Relaxed structures: In2Ga2PSb3

One point defect at a time was put into In2Ga2PSb3: In-on-Ga antisite (next to 1 P and 3 Sb); P-on-In antisite (next to 4 Sb); In-on-Sb antisite (site 3 of 3). The perfect cell has 32 atoms. Its lattice was held, and the atoms relaxed.

A neutral In-on-Ga antisite (next to 1 P and 3 Sb) in In2Ga2PSb3 (P3m1), 32-atom cell, relaxed in r2SCAN:
{"group": "P3m1", "cell": {"a": 8.71, "c": 14.404}, "sites": [["Ga", "1a", 0, 0, 0.0049], ["Ga", "3d", 0.0008, 0.5004, 0.4839], ["Ga", "3d", 0.5005, 0.0011, 0.0056], ["In", "1a", 0, 0, 0.4852], ["In", "1c", "2/3", "1/3", 0.2654], ["In", "1c", "2/3", "1/3", 0.741], ["In", "3d", 0.1676, 0.3352, 0.2625], ["In", "3d", 0.1679, 0.3359, 0.7453], ["P", "1a", 0, 0, 0.3087], ["P", "3d", 0.0006, 0.5003, 0.3187], ["Sb", "1a", 0, 0, 0.8204], ["Sb", "1c", "2/3", "1/3", 0.0678], ["Sb", "1c", "2/3", "1/3", 0.5456], ["Sb", "3d", 0.1671, 0.3342, 0.0652], ["Sb", "3d", 0.1732, 0.3464, 0.5505], ["Sb", "3d", 0.5013, 0.0027, 0.8221]]}

A neutral In-on-Ga antisite (next to 1 P and 3 Sb) in In2Ga2PSb3 (P3m1), 32-atom cell, relaxed in PBEsol:
{"group": "P3m1", "cell": {"a": 8.677, "c": 14.318}, "sites": [["Ga", "1a", 0, 0, 0.0058], ["Ga", "3d", 0.0007, 0.5003, 0.4833], ["Ga", "3d", 0.5006, 0.0013, 0.0067], ["In", "1a", 0, 0, 0.485], ["In", "1c", "2/3", "1/3", 0.2666], ["In", "1c", "2/3", "1/3", 0.7397], ["In", "3d", 0.1676, 0.3352, 0.2633], ["In", "3d", 0.1681, 0.3362, 0.7447], ["P", "1a", 0, 0, 0.3081], ["P", "3d", 0.0007, 0.5003, 0.3175], ["Sb", "1a", 0, 0, 0.8206], ["Sb", "1c", "2/3", "1/3", 0.0686], ["Sb", "1c", "2/3", "1/3", 0.5445], ["Sb", "3d", 0.1671, 0.3341, 0.0657], ["Sb", "3d", 0.1734, 0.3467, 0.55], ["Sb", "3d", 0.5016, 0.0032, 0.8226]]}

A neutral P-on-In antisite (next to 4 Sb) in In2Ga2PSb3 (P3m1), 32-atom cell, relaxed in r2SCAN:
{"group": "P3m1", "cell": {"a": 8.71, "c": 14.404}, "sites": [["Ga", "1b", "1/3", "2/3", 0.0061], ["Ga", "1b", "1/3", "2/3", 0.4839], ["Ga", "3d", 0.3301, 0.1651, 0.4831], ["Ga", "3d", 0.3322, 0.1661, 0.0068], ["In", "1a", 0, 0, 0.2677], ["In", "3d", 0.0003, 0.5001, 0.2646], ["In", "3d", 0.0029, 0.5015, 0.7405], ["P", "1a", 0, 0, 0.7525], ["P", "1b", "1/3", "2/3", 0.3181], ["P", "3d", 0.3342, 0.1671, 0.3175], ["Sb", "1a", 0, 0, 0.0688], ["Sb", "1a", 0, 0, 0.5473], ["Sb", "1b", "1/3", "2/3", 0.8216], ["Sb", "3d", 0.0002, 0.5001, 0.0663], ["Sb", "3d", 0.3231, 0.1615, 0.8211], ["Sb", "3d", 0.5005, 0.0011, 0.5449]]}

A neutral P-on-In antisite (next to 4 Sb) in In2Ga2PSb3 (P3m1), 32-atom cell, relaxed in PBEsol:
{"group": "P3m1", "cell": {"a": 8.677, "c": 14.318}, "sites": [["Ga", "1b", "1/3", "2/3", 0.0085], ["Ga", "1b", "1/3", "2/3", 0.4827], ["Ga", "3d", 0.331, 0.1655, 0.4847], ["Ga", "3d", 0.3318, 0.1659, 0.0059], ["In", "1a", 0, 0, 0.2672], ["In", "3d", 0.0045, 0.5023, 0.7404], ["In", "3d", 0.5003, 0.0005, 0.2653], ["P", "1a", 0, 0, 0.7496], ["P", "1b", "1/3", "2/3", 0.3166], ["P", "3d", 0.3332, 0.1666, 0.3181], ["Sb", "1a", 0, 0, 0.0684], ["Sb", "1a", 0, 0, 0.5509], ["Sb", "1b", "1/3", "2/3", 0.8233], ["Sb", "3d", 0.0001, 0.5001, 0.5448], ["Sb", "3d", 0.324, 0.162, 0.8191], ["Sb", "3d", 0.5006, 0.0012, 0.0663]]}

A neutral In-on-Sb antisite (site 3 of 3) in In2Ga2PSb3 (P3m1), 32-atom cell, relaxed in r2SCAN:
{"group": "P3m1", "cell": {"a": 8.71, "c": 14.404}, "sites": [["Ga", "1c", "2/3", "1/3", 0.0108], ["Ga", "1c", "2/3", "1/3", 0.4806], ["Ga", "3d", 0.166, 0.3319, 0.4851], ["Ga", "3d", 0.1682, 0.3364, 0.0025], ["In", "1b", "1/3", "2/3", 0.0692], ["In", "1b", "1/3", "2/3", 0.2598], ["In", "1b", "1/3", "2/3", 0.7428], ["In", "3d", 0.3292, 0.1646, 0.2659], ["In", "3d", 0.3387, 0.1694, 0.7405], ["P", "1c", "2/3", "1/3", 0.3161], ["P", "3d", 0.1667, 0.3334, 0.3214], ["Sb", "1b", "1/3", "2/3", 0.5476], ["Sb", "1c", "2/3", "1/3", 0.8257], ["Sb", "3d", 0.1641, 0.3283, 0.8204], ["Sb", "3d", 0.3298, 0.1649, 0.067], ["Sb", "3d", 0.3358, 0.1679, 0.5466]]}

A neutral In-on-Sb antisite (site 3 of 3) in In2Ga2PSb3 (P3m1), 32-atom cell, relaxed in PBEsol:
{"group": "P3m1", "cell": {"a": 8.677, "c": 14.318}, "sites": [["Ga", "1b", "1/3", "2/3", 0.0125], ["Ga", "1b", "1/3", "2/3", 0.48], ["Ga", "3d", 0.3288, 0.1644, 0.003], ["Ga", "3d", 0.3346, 0.1673, 0.4853], ["In", "1a", 0, 0, 0.0695], ["In", "1a", 0, 0, 0.2602], ["In", "1a", 0, 0, 0.7431], ["In", "3d", 0.0065, 0.5033, 0.7401], ["In", "3d", 0.5021, 0.0043, 0.2659], ["P", "1b", "1/3", "2/3", 0.3149], ["P", "3d", 0.3329, 0.1664, 0.321], ["Sb", "1a", 0, 0, 0.5476], ["Sb", "1b", "1/3", "2/3", 0.8269], ["Sb", "3d", 0.0029, 0.5014, 0.5461], ["Sb", "3d", 0.3392, 0.1696, 0.8203], ["Sb", "3d", 0.5023, 0.0046, 0.067]]}
